Relaxed structures: Fe5Co2PtNi2

The amount of Au in Fe5Co2PtNi2 was varied, by putting it in place of one Fe atom (next to 4 Co, 4 Fe and 4 Ni) in cells of 40, 20 and 10 atoms. In each cell the atoms and the lattice relaxed.

Au substituting for Fe (next to 4 Co, 4 Fe and 4 Ni) in Fe5Co2PtNi2 (P4mm), 5% Au, spin-polarized, relaxed in PBEsol:
{"group": "I4mm", "cell": {"a": 5.266, "c": 33.453}, "sites": [["Au", "2a", 0, 0, 0.3989], ["Co", "8c", 0.2472, 0.2472, 0.8466], ["Co", "8c", 0.2498, 0.2498, 0.2568], ["Fe", "2a", 0, 0, 0.0952], ["Fe", "2a", 0, 0, 0.209], ["Fe", "2a", 0, 0, 0.3016], ["Fe", "2a", 0, 0, 0.496], ["Fe", "2a", 0, 0, 0.5957], ["Fe", "2a", 0, 0, 0.7089], ["Fe", "2a", 0, 0, 0.8016], ["Fe", "2a", 0, 0, 0.8962], ["Fe", "2a", 0, 0, 0.998], ["Fe", "4b", 0, 0.5, 0.0955], ["Fe", "4b", 0, 0.5, 0.2089], ["Fe", "4b", 0, 0.5, 0.3014], ["Fe", "4b", 0, 0.5, 0.396], ["Fe", "4b", 0, 0.5, 0.4974], ["Ni", "8c", 0.2404, 0.2404, 0.9484], ["Ni", "8c", 0.2483, 0.2483, 0.5462], ["Pt", "8c", 0.2499, 0.2499, 0.1521]]}

Au substituting for Fe (next to 4 Co, 4 Fe and 4 Ni) in Fe5Co2PtNi2 (P4mm), 10% Au, spin-polarized, relaxed in PBEsol:
20
Lattice="-2.6286 2.6286 0 -2.6286 -2.6286 0 2.6286 0 16.9627" pbc="T T T"
Ni -1.314 -1.314 1.606
Ni -1.314 1.314 1.606
Fe -2.629 0 3.257
Fe 0 0 3.259
Pt -1.314 -1.314 5.153
Pt -1.314 1.314 5.153
Fe -2.629 0 7.055
Fe 0 0 7.056
Co -1.314 -1.314 8.664
Co -1.314 1.314 8.664
Fe -2.629 0 10.16
Fe 0 0 10.172
Co -1.314 -1.314 11.705
Co -1.314 1.314 11.705
Fe -2.629 0 13.411
Au 0 0 13.512
Ni -1.314 -1.314 15.302
Ni -1.314 1.314 15.302
Fe -2.629 0 16.93
Fe 0 0 16.918

Au substituting for Fe (next to 4 Co, 4 Fe and 4 Ni) in Fe5Co2PtNi2 (P4mm), 20% Au, spin-polarized, relaxed in PBEsol (doubtful):
10
Lattice="2.6862 0 0 0 2.6862 0 0 0 16.6765" pbc="T T T"
Fe 0 0 0.027
Ni 1.343 1.343 1.618
Fe 0 0 3.225
Pt 1.343 1.343 5.079
Fe 0 0 6.938
Co 1.343 1.343 8.456
Fe 0 0 9.92
Co 1.343 1.343 11.326
Au 0 0 13.269
Ni 1.343 1.343 15.187

Au substituting for Fe (next to 4 Co, 4 Fe and 4 Ni) in Fe5Co2PtNi2 (P4mm), 20% Au, spin-polarized, relaxed in r2SCAN (doubtful: it relaxed to a cell whose proportions differ from the given one's by over 8%):
10
Lattice="2.8128 0 0 0 2.8128 0 0 0 15.8163" pbc="T T T"
Ni 1.406 1.406 1.391
Fe 0 0 3.022
Pt 1.406 1.406 4.845
Fe 0 0 6.593
Co 1.406 1.406 7.986
Fe 0 0 9.471
Co 1.406 1.406 10.798
Au 0 0 12.634
Ni 1.406 1.406 14.46
Fe 0 0 15.788
